Relaxed structures: Pt3NiSi4

In Pt3NiSi4, every Ni atom was replaced by Co or Pd. Each began in the structure of Pt3NiSi4, and the atoms and the lattice relaxed within its symmetry.

Pt3NiSi4 (Pm), relaxed in LAK (VASP):
{"group": "Pm", "cell": {"a": 5.534, "b": 3.535, "c": 5.972, "beta": 90.34}, "sites": [["Ni", "1a", 0.4965, 0, 0.302], ["Pt", "1a", 0.9971, 0, 0.2025], ["Pt", "1b", 0.0065, 0.5, 0.8049], ["Pt", "1b", 0.5036, 0.5, 0.6815], ["Si", "1a", 0.1858, 0, 0.5737], ["Si", "1a", 0.6643, 0, 0.9342], ["Si", "1b", 0.3322, 0.5, 0.0872], ["Si", "1b", 0.8139, 0.5, 0.4141]]}

Pt3CoSi4 (Pm), relaxed in PBEsol (VASP):
{"group": "Pm", "cell": {"a": 5.384, "b": 3.521, "c": 5.892, "beta": 90.4}, "sites": [["Co", "1a", 0.5035, 0, 0.3019], ["Pt", "1a", 0.0052, 0, 0.1973], ["Pt", "1b", 0.0024, 0.5, 0.8075], ["Pt", "1b", 0.4986, 0.5, 0.6847], ["Si", "1a", 0.1882, 0, 0.5739], ["Si", "1a", 0.6643, 0, 0.9327], ["Si", "1b", 0.3365, 0.5, 0.0993], ["Si", "1b", 0.8013, 0.5, 0.4028]]}

Pt3PdSi4 (Pm), relaxed in PBEsol (VASP):
{"group": "Pm", "cell": {"a": 5.576, "b": 3.567, "c": 5.958, "beta": 90.09}, "sites": [["Pd", "1a", 0.5007, 0, 0.6924], ["Pt", "1a", 0.0002, 0, 0.8052], ["Pt", "1b", 0.5001, 0.5, 0.3114], ["Pt", "1b", 0.9991, 0.5, 0.1913], ["Si", "1a", 0.1792, 0, 0.4176], ["Si", "1a", 0.6776, 0, 0.0818], ["Si", "1b", 0.3194, 0.5, 0.9184], ["Si", "1b", 0.8239, 0.5, 0.5818]]}

Pt3PdSi4 (Pm), relaxed in LAK (VASP):
{"group": "Pm", "cell": {"a": 5.678, "b": 3.576, "c": 6.066, "beta": 90.12}, "sites": [["Pd", "1a", 0.4918, 0, 0.6969], ["Pt", "1a", 0.9917, 0, 0.799], ["Pt", "1b", 0.0062, 0.5, 0.1945], ["Pt", "1b", 0.5088, 0.5, 0.3089], ["Si", "1a", 0.1771, 0, 0.4203], ["Si", "1a", 0.6771, 0, 0.0784], ["Si", "1b", 0.3194, 0.5, 0.9268], ["Si", "1b", 0.8279, 0.5, 0.5753]]}

Pt3PdSi4 (Pm), held on the lattice of Pt3NiSi4, relaxed in PBEsol (VASP):
{"group": "Pm", "cell": {"a": 5.461, "b": 3.527, "c": 5.877, "beta": 90.23}, "sites": [["Pd", "1a", 0.5048, 0, 0.31], ["Pt", "1a", 0.0041, 0, 0.1925], ["Pt", "1b", 0.4959, 0.5, 0.6864], ["Pt", "1b", 0.9955, 0.5, 0.8105], ["Si", "1a", 0.1763, 0, 0.5824], ["Si", "1a", 0.674, 0, 0.9183], ["Si", "1b", 0.3237, 0.5, 0.0825], ["Si", "1b", 0.8258, 0.5, 0.4173]]}
